Relaxed structures: Zn2TiO4

In Zn2TiO4, one Zn atom in 8 (6-fold site) was replaced by As, Te or Pt. All runs used one cell of 28 atoms, in which the atoms and the lattice relaxed.

Zn2TiO4 (P4322), relaxed in r2SCANh (our DFT code):
{"group": "P4_322", "cell": {"a": 5.985, "c": 8.366}, "sites": [["O", "8d", 0.0249, 0.2651, 0.2503], ["O", "8d", 0.2652, 0.4842, 0.0172], ["Ti", "4b", 0.2377, 0.5, 0.25], ["Zn", "4a", 0, 0.2433, 0], ["Zn", "4c", 0.2534, 0.2534, 0.625]]}

Zn2TiO4 (P4322), relaxed in PBEsol+U (SIESTA):
{"group": "P4_322", "cell": {"a": 6.024, "c": 8.397}, "sites": [["O", "8d", 0.0228, 0.2643, 0.2491], ["O", "8d", 0.2653, 0.4827, 0.0157], ["Ti", "4b", 0.2395, 0.5, 0.25], ["Zn", "4a", 0, 0.2392, 0], ["Zn", "4c", 0.2533, 0.2533, 0.625]]}

As substituting for Zn (6-fold site) in Zn2TiO4 (P4322), 1 in 8, spin-polarized, relaxed in r2SCAN (our DFT code):
28
Lattice="6.0805 0.0297 0.036 0.0289 6.0045 0.051 0.0503 0.0727 8.4945" pbc="T T T"
Ti 3.058 1.709 0.044
O 1.684 2.993 0.23
Zn 4.582 4.527 1.181
O 3.004 1.572 1.962
Ti 1.45 3.028 2.242
O 0.192 4.437 2.169
Zn 1.6 6.025 2.237
O 0.278 1.614 2.34
O 2.988 4.463 2.31
Zn 4.577 1.519 3.192
O 1.682 3.13 4.176
Zn 0.112 4.625 4.321
Ti 3.163 4.553 4.302
O 1.689 5.887 4.297
O 4.552 5.887 4.326
O 4.502 3.068 4.373
Zn 1.602 1.509 5.307
Ti 4.571 3.165 6.327
O 3.107 4.497 6.294
O 5.956 4.464 6.415
Zn 4.51 6.071 6.369
O 6.006 1.541 6.511
O 3.168 1.659 6.558
Zn 1.52 4.558 7.43
As 0.058 1.361 8.333
O 1.545 0.246 8.434
O 4.624 0.242 8.448
O 4.394 3.09 8.384

As substituting for Zn (6-fold site) in Zn2TiO4 (P4322), 1 in 8, spin-polarized, relaxed in PBEsol (our DFT code) (doubtful):
28
Lattice="6.0567 0.0185 0.0537 0.0181 5.9753 0.0199 0.0752 0.0284 8.4588" pbc="T T T"
Ti 3.022 1.601 0.037
O 1.667 2.958 0.182
Zn 4.618 4.49 1.152
O 3.003 1.567 1.986
O 0.221 4.412 2.143
Ti 1.505 2.979 2.2
Zn 1.57 5.98 2.194
O 0.248 1.586 2.253
O 3.019 4.41 2.283
Zn 4.565 1.5 3.208
O 1.685 3.076 4.148
Ti 3.092 4.533 4.227
Zn 0.07 4.531 4.251
O 1.667 5.827 4.275
O 4.516 5.833 4.293
O 4.485 3.062 4.398
Zn 1.595 1.494 5.303
O 3.126 4.406 6.247
Ti 4.554 3.076 6.336
Zn 4.534 5.992 6.327
O 5.933 4.406 6.384
O 3.169 1.602 6.509
O 5.97 1.555 6.483
Zn 1.524 4.496 7.372
O 4.446 3.004 8.336
O 1.597 0.216 8.412
O 4.61 0.203 8.447
As 6.122 1.419 8.409

As substituting for Zn (6-fold site) in Zn2TiO4 (P4322), 1 in 8, spin-polarized, relaxed in r2SCAN+D3(BJ)-ATM (our DFT code):
28
Lattice="6.0656 0.0294 0.0366 0.0286 5.9872 0.0501 0.0511 0.0713 8.4759" pbc="T T T"
Ti 3.049 1.691 0.042
O 1.676 2.98 0.225
Zn 4.572 4.512 1.177
O 2.996 1.567 1.96
Ti 1.452 3.02 2.235
O 0.191 4.426 2.161
Zn 1.593 6.008 2.236
O 0.275 1.608 2.329
O 2.982 4.448 2.303
Zn 4.566 1.515 3.182
O 1.677 3.119 4.168
Ti 3.156 4.539 4.294
Zn 0.11 4.605 4.308
O 1.683 5.869 4.288
O 4.542 5.873 4.315
O 4.495 3.06 4.363
Zn 1.597 1.504 5.297
Ti 4.562 3.154 6.315
O 3.099 4.485 6.282
O 5.942 4.455 6.403
Zn 4.504 6.053 6.354
O 5.994 1.542 6.499
O 3.16 1.652 6.541
Zn 1.516 4.544 7.414
As 0.058 1.363 8.322
O 1.545 0.247 8.416
O 4.609 0.24 8.433
O 4.387 3.077 8.365

As substituting for Zn (6-fold site) in Zn2TiO4 (P4322), 1 in 8, spin-polarized, relaxed in r2SCANh (our DFT code):
28
Lattice="6.0739 0.03 0.0397 0.0292 5.9885 0.0505 0.0555 0.0718 8.4858" pbc="T T T"
Ti 3.06 1.717 0.049
O 1.691 2.991 0.24
Zn 4.58 4.521 1.194
O 2.988 1.564 1.96
Ti 1.443 3.013 2.238
O 0.197 4.427 2.172
Zn 1.587 6.011 2.234
O 0.273 1.616 2.35
O 2.983 4.453 2.323
Zn 4.562 1.531 3.194
O 1.689 3.119 4.166
O 4.49 3.099 4.345
Ti 3.161 4.541 4.29
Zn 0.106 4.604 4.318
O 1.694 5.86 4.288
O 4.534 5.877 4.318
Zn 1.618 1.499 5.301
Ti 4.591 3.139 6.339
O 3.106 4.497 6.258
O 5.964 4.457 6.406
Zn 4.511 6.04 6.37
O 6.021 1.51 6.51
O 3.168 1.649 6.565
Zn 1.534 4.541 7.409
As 0.07 1.34 8.313
O 1.537 0.24 8.428
O 4.63 0.243 8.447
O 4.381 3.091 8.397

Te substituting for Zn (6-fold site) in Zn2TiO4 (P4322), 1 in 8, spin-polarized, relaxed in r2SCAN (our DFT code):
28
Lattice="6.1055 0 0.05 0 6.0401 0 0.0692 0 8.5467" pbc="T T T"
O 1.499 0.092 0.022
Te 0 1.408 0
Ti 3.053 1.583 0.025
O 1.678 3.054 0.232
Zn 4.642 4.479 1.174
O 2.992 1.584 2.004
O 0.204 1.544 2.153
Ti 1.573 3.115 2.221
O 0.2 4.434 2.19
Zn 1.632 0.021 2.282
O 3.038 4.457 2.293
Zn 4.576 1.485 3.253
O 1.676 3.069 4.186
Ti 3.087 4.526 4.298
Zn 0.035 4.592 4.273
O 1.651 5.873 4.295
O 4.524 5.873 4.302
O 4.499 3.069 4.411
Zn 1.599 1.485 5.344
Zn 4.543 0.021 6.315
O 3.137 4.457 6.304
O 5.971 1.544 6.444
Ti 4.601 3.115 6.376
O 5.975 4.434 6.407
O 3.183 1.584 6.592
Zn 1.533 4.479 7.423
O 4.497 3.054 8.364
O 4.676 0.092 8.575

Te substituting for Zn (6-fold site) in Zn2TiO4 (P4322), 1 in 8, spin-polarized, relaxed in PBEsol (our DFT code):
28
Lattice="6.1272 0 0.0395 0 5.9945 0 0.0551 0 8.5063" pbc="T T T"
O 4.557 0.145 0.042
Te 0 1.47 0
Ti 3.064 1.573 0.02
O 1.691 2.979 0.169
Zn 4.659 4.484 1.177
O 3.009 1.583 1.992
O 0.207 1.535 2.147
O 0.212 4.396 2.147
Ti 1.601 3.084 2.241
Zn 1.632 0.016 2.261
O 3.044 4.436 2.261
Zn 4.603 1.445 3.213
O 1.676 3.026 4.185
Zn 0.028 4.546 4.253
Ti 3.091 4.466 4.273
O 1.643 5.808 4.273
O 4.539 5.808 4.273
O 4.506 3.026 4.361
Zn 1.579 1.445 5.333
Zn 4.551 0.016 6.285
Ti 4.581 3.084 6.305
O 3.138 4.436 6.285
O 5.976 1.535 6.399
O 5.97 4.396 6.398
O 3.173 1.583 6.554
Zn 1.524 4.484 7.368
O 4.491 2.979 8.377
O 1.626 0.145 8.504

Te substituting for Zn (6-fold site) in Zn2TiO4 (P4322), 1 in 8, spin-polarized, relaxed in r2SCAN+D3(BJ)-ATM (our DFT code):
28
Lattice="6.0901 0 0.0513 0 6.025 0 0.0711 0 8.5269" pbc="T T T"
O 1.498 0.087 0.025
Te 0 1.406 0
Ti 3.045 1.575 0.026
O 1.673 3.046 0.232
Zn 4.632 4.468 1.172
O 2.987 1.579 2.002
O 0.203 1.542 2.15
Ti 1.571 3.106 2.218
O 0.199 4.426 2.185
Zn 1.628 0.019 2.273
O 3.033 4.446 2.287
Zn 4.566 1.481 3.245
O 1.671 3.063 4.179
Ti 3.081 4.519 4.289
Zn 0.036 4.579 4.263
O 1.646 5.861 4.285
O 4.515 5.861 4.293
O 4.49 3.063 4.399
Zn 1.595 1.481 5.333
Zn 4.533 0.019 6.305
O 3.129 4.446 6.291
O 5.958 1.542 6.429
Ti 4.591 3.106 6.36
O 5.962 4.426 6.393
O 3.175 1.579 6.576
Zn 1.529 4.468 7.406
O 4.489 3.046 8.346
O 4.664 0.087 8.553

Te substituting for Zn (6-fold site) in Zn2TiO4 (P4322), 1 in 8, spin-polarized, relaxed in r2SCANh (our DFT code):
28
Lattice="6.0793 0 0.0517 0 6.0406 0 0.0713 0 8.5436" pbc="T T T"
O 1.476 0.088 0.02
Te 0 1.394 0
Ti 3.04 1.574 0.026
O 1.673 3.061 0.252
Zn 4.619 4.469 1.163
O 2.983 1.588 2.003
O 0.213 1.548 2.141
Ti 1.572 3.13 2.212
O 0.198 4.422 2.185
Zn 1.631 0.035 2.301
O 3.01 4.447 2.27
Zn 4.566 1.49 3.259
O 1.656 3.055 4.155
Ti 3.075 4.527 4.298
Zn 0.036 4.598 4.272
O 1.632 5.884 4.296
O 4.519 5.884 4.299
O 4.495 3.055 4.441
Zn 1.585 1.49 5.336
Zn 4.52 0.035 6.294
O 3.141 4.447 6.325
Ti 4.579 3.13 6.383
O 5.953 4.422 6.41
O 5.938 1.548 6.455
O 3.168 1.588 6.592
Zn 1.532 4.469 7.432
O 4.478 3.061 8.344
O 4.675 0.088 8.576

Te substituting for Zn (6-fold site) in Zn2TiO4 (P4322), 1 in 8, spin-polarized, relaxed in HSE06 (our DFT code):
28
Lattice="6.0968 0 0.0564 0 6.0685 0 0.0779 0 8.58" pbc="T T T"
Te 0 1.396 0
Ti 3.048 1.578 0.028
O 4.619 0.1 0.051
O 1.674 3.064 0.259
Zn 4.621 4.487 1.167
O 2.988 1.603 2.008
O 0.217 1.56 2.137
Ti 1.572 3.147 2.21
O 0.199 4.423 2.182
Zn 1.638 0.046 2.328
O 2.995 4.459 2.271
Zn 4.579 1.504 3.283
O 1.656 3.065 4.14
Ti 3.087 4.545 4.318
Zn 0.039 4.625 4.29
O 1.633 5.916 4.319
O 4.542 5.916 4.317
O 4.519 3.065 4.497
Zn 1.595 1.504 5.353
Zn 4.536 0.046 6.309
Ti 4.603 3.147 6.426
O 3.179 4.459 6.365
O 5.958 1.56 6.5
O 5.976 4.423 6.454
O 3.187 1.603 6.628
Zn 1.554 4.487 7.469
O 4.501 3.064 8.378
O 1.555 0.1 8.586

Pt substituting for Zn (6-fold site) in Zn2TiO4 (P4322), 1 in 8, relaxed in r2SCAN (our DFT code):
28
Lattice="5.9438 0 0.0093 0 5.9905 0 0.0128 0 8.629" pbc="T T T"
Ti 2.972 1.497 0.005
Pt 0 1.567 0
O 1.529 0.168 0.051
O 1.54 2.933 0.153
Zn 4.431 4.508 1.138
O 2.931 1.612 1.955
O 0.125 4.352 2.178
Zn 1.448 5.934 2.175
Ti 1.368 2.908 2.254
O 2.871 4.434 2.311
O 0.277 1.514 2.652
Zn 4.407 1.522 3.315
O 1.624 3.121 4.176
Zn 0.006 4.558 4.314
Ti 2.978 4.578 4.319
O 4.368 5.823 4.287
O 1.589 5.823 4.351
O 4.333 3.121 4.462
Zn 1.549 1.522 5.323
O 5.679 1.514 5.986
O 3.086 4.434 6.327
Ti 4.589 2.908 6.384
O 5.832 4.352 6.461
Zn 4.508 5.934 6.463
O 3.025 1.612 6.684
Zn 1.526 4.508 7.5
O 4.417 2.933 8.485
O 4.428 0.168 8.587

Pt substituting for Zn (6-fold site) in Zn2TiO4 (P4322), 1 in 8, relaxed in PBEsol (our DFT code):
28
Lattice="5.9199 0 -0.0097 0 5.9859 0 -0.0148 0 8.5997" pbc="T T T"
O 1.509 0.187 0.041
Ti 2.96 1.508 -0.005
Pt 0 1.596 0
O 1.531 2.952 0.139
Zn 4.4 4.526 1.125
O 2.915 1.62 1.935
Ti 1.342 2.895 2.219
O 0.112 4.344 2.166
Zn 1.435 5.922 2.166
O 2.845 4.425 2.287
O 0.26 1.494 2.639
Zn 4.377 1.516 3.3
O 1.606 3.106 4.148
O 4.337 5.808 4.249
Zn -0.007 4.535 4.3
Ti 2.953 4.559 4.295
O 1.568 5.808 4.341
O 4.299 3.106 4.442
Zn 1.528 1.516 5.29
O 5.645 1.494 5.951
O 3.06 4.425 6.303
Ti 4.563 2.895 6.371
O 5.793 4.344 6.424
Zn 4.47 5.922 6.424
O 2.99 1.62 6.655
Zn 1.505 4.526 7.465
O 4.396 0.187 8.549
O 4.374 2.952 8.451

Pt substituting for Zn (6-fold site) in Zn2TiO4 (P4322), 1 in 8, relaxed in r2SCAN+D3(BJ)-ATM (our DFT code):
28
Lattice="5.9322 0 0.008 0 5.9786 0 0.0108 0 8.603" pbc="T T T"
Ti 2.966 1.494 0.004
Pt 0 1.566 0
O 1.524 0.167 0.05
O 1.537 2.93 0.151
Zn 4.42 4.502 1.133
O 2.924 1.606 1.95
Ti 1.362 2.903 2.244
O 0.121 4.345 2.171
Zn 1.444 5.922 2.17
O 2.863 4.423 2.301
O 0.274 1.509 2.646
Zn 4.396 1.518 3.304
O 1.618 3.115 4.165
Zn 0.005 4.548 4.302
Ti 2.972 4.567 4.306
O 1.584 5.812 4.338
O 4.359 5.812 4.273
O 4.325 3.115 4.446
Zn 1.547 1.518 5.307
O 5.669 1.509 5.965
O 3.08 4.423 6.31
Ti 4.581 2.903 6.367
O 5.822 4.345 6.44
Zn 4.499 5.922 6.441
O 3.019 1.606 6.661
Zn 1.523 4.502 7.478
O 4.406 2.93 8.46
O 4.419 0.167 8.561

Pt substituting for Zn (6-fold site) in Zn2TiO4 (P4322), 1 in 8, relaxed in r2SCANh (our DFT code):
28
Lattice="5.9326 0 0.0182 0 5.9753 0 0.0257 0 8.6143" pbc="T T T"
Pt 0 1.544 0
Ti 2.966 1.487 0.009
O 1.532 0.16 0.055
O 1.536 2.909 0.161
Zn 4.431 4.485 1.138
O 2.93 1.607 1.954
O 0.135 4.343 2.174
Zn 1.452 5.924 2.174
Ti 1.38 2.909 2.259
O 2.874 4.421 2.317
O 0.288 1.526 2.646
Zn 4.407 1.522 3.314
O 1.629 3.121 4.174
Zn 0.013 4.551 4.307
Ti 2.979 4.572 4.316
O 1.594 5.813 4.342
O 4.364 5.813 4.291
O 4.33 3.121 4.459
Zn 1.551 1.522 5.319
O 5.67 1.526 5.987
O 3.084 4.421 6.316
Ti 4.578 2.909 6.373
O 5.823 4.343 6.459
Zn 4.506 5.924 6.458
O 3.028 1.607 6.679
Zn 1.527 4.485 7.495
O 4.422 2.909 8.471
O 4.426 0.16 8.578

Pt substituting for Zn (6-fold site) in Zn2TiO4 (P4322), 1 in 8, relaxed in HSE06 (our DFT code):
28
Lattice="5.9468 0 0.0219 0 5.9924 0 0.031 0 8.6576" pbc="T T T"
Pt 0 1.538 0
Ti 2.973 1.491 0.011
O 1.541 0.166 0.052
O 1.537 2.901 0.169
Zn 4.45 4.488 1.145
O 2.94 1.619 1.955
O 0.151 4.351 2.181
Zn 1.464 5.944 2.183
Ti 1.398 2.921 2.274
O 2.89 4.429 2.341
O 0.3 1.549 2.65
Zn 4.427 1.528 3.332
O 1.642 3.132 4.187
Zn 0.015 4.561 4.329
Ti 2.989 4.585 4.34
O 4.371 5.826 4.314
O 1.606 5.826 4.365
O 4.336 3.132 4.492
Zn 1.551 1.528 5.347
O 5.678 1.549 6.03
O 3.088 4.429 6.339
Ti 4.58 2.921 6.405
O 5.826 4.351 6.499
Zn 4.514 5.944 6.497
O 3.037 1.619 6.724
Zn 1.527 4.488 7.534
O 4.441 2.901 8.51
O 4.437 0.166 8.628

Pt substituting for Zn (6-fold site) in Zn2TiO4 (P4322), 1 in 8, relaxed in PBEsol+U (SIESTA):
28
Lattice="5.9775 0 -0.0101 0 6.0249 0 -0.0153 0 8.5931" pbc="T T T"
O 1.524 0.172 0.04
Ti 2.989 1.501 -0.005
Pt 0 1.572 0
O 1.54 2.938 0.128
Zn 4.454 4.54 1.13
O 2.926 1.611 1.95
Ti 1.372 2.928 2.217
O 0.114 4.39 2.178
Zn 1.43 5.973 2.168
O 2.86 4.441 2.27
O 0.261 1.526 2.647
Zn 4.428 1.527 3.303
O 1.616 3.152 4.164
Zn -0.008 4.603 4.297
Ti 2.981 4.58 4.291
O 1.589 5.86 4.312
O 4.373 5.86 4.271
O 4.346 3.152 4.419
Zn 1.534 1.527 5.28
O 5.701 1.526 5.936
O 3.103 4.441 6.313
Ti 4.59 2.928 6.366
O 5.849 4.39 6.405
Zn 4.532 5.973 6.415
O 3.036 1.611 6.633
Zn 1.509 4.54 7.453
O 4.439 0.172 8.542
O 4.422 2.938 8.455
